Relaxed structures: ZnSiN2

Films of ZnSiN2 with (11-20) faces were cut to different thicknesses. Each has the bulk's composition, and bare surfaces. Indices refer to the conventional cell of the ordered crystal (R-3m). The in-plane lattice was held at the bulk's, and all atoms relaxed.

The (11-20) surface of ZnSiN2 (R-3m), 4.3 Å film, relaxed in PBE (VASP):
12
Lattice="5.2915 0 0 -1.5281 4.6821 0 0 0 15.8435" pbc="T T F"
Zn 2.646 0 6.378
N 0.678 1.212 6.544
N 3.086 3.47 6.544
Si -0.764 2.341 6.673
Si 0 0 7.922
N 3.799 1.127 7.922
Zn 1.882 2.341 7.922
N -0.036 3.555 7.922
Si -0.764 2.341 9.171
N 0.678 1.212 9.299
N 3.086 3.47 9.299
Zn 2.646 0 9.465

The (11-20) surface of ZnSiN2 (R-3m), 5.7 Å film, relaxed in PBE (VASP):
16
Lattice="5.2915 0 0 -1.5281 4.6821 0 0 0 17.2653" pbc="T T F"
Zn 2.646 0 6.338
N 0.663 1.404 6.316
N 3.101 3.278 6.316
Si -0.764 2.341 6.841
Si 0 0 7.091
N 3.844 0.921 7.67
N -0.081 3.761 7.67
Zn 1.882 2.341 7.802
Zn 2.646 0 9.464
N 0.683 1.42 9.596
N 3.08 3.262 9.596
Si -0.764 2.341 10.175
Si 0 0 10.425
N 3.865 0.937 10.949
Zn 1.882 2.341 10.927
N -0.101 3.745 10.949

The (11-20) surface of ZnSiN2 (R-3m), 7.1 Å film, relaxed in PBE (VASP):
20
Lattice="5.2915 0 0 -1.5281 4.6821 0 0 0 18.6871" pbc="T T F"
Zn 2.646 0 6.403
N 0.663 1.221 6.534
N 3.1 3.461 6.534
Si -0.764 2.341 6.742
Si 0 0 7.821
Zn 1.882 2.341 7.756
N 3.788 1.14 7.884
N -0.024 3.542 7.884
Zn 2.646 0 9.344
N 0.65 1.137 9.344
Si -0.764 2.341 9.344
N 3.113 3.545 9.344
N 3.788 1.14 10.803
N -0.024 3.542 10.803
Si 0 0 10.866
Zn 1.882 2.341 10.931
Si -0.764 2.341 11.945
N 0.663 1.221 12.153
N 3.1 3.461 12.153
Zn 2.646 0 12.284

The (11-20) surface of ZnSiN2 (R-3m), 8.5 Å film, relaxed in PBE (VASP):
24
Lattice="5.2915 0 0 -1.5281 4.6821 0 0 0 20.1088" pbc="T T F"
Zn 2.646 0 6.097
N 0.663 1.411 6.11
N 3.1 3.271 6.11
Si -0.764 2.341 6.632
Si 0 0 6.868
N 3.84 0.911 7.45
N -0.077 3.771 7.45
Zn 1.882 2.341 7.657
Zn 2.646 0 9.135
N 0.676 1.452 9.392
N 3.087 3.23 9.392
Si -0.764 2.341 9.955
Si 0 0 10.153
N 3.851 0.889 10.717
N -0.088 3.793 10.717
Zn 1.882 2.341 10.974
Zn 2.646 0 12.452
N 0.687 1.43 12.659
N 3.076 3.252 12.659
Si -0.764 2.341 13.241
Si 0 0 13.477
N 3.864 0.93 13.998
Zn 1.882 2.341 14.011
N -0.101 3.752 13.998
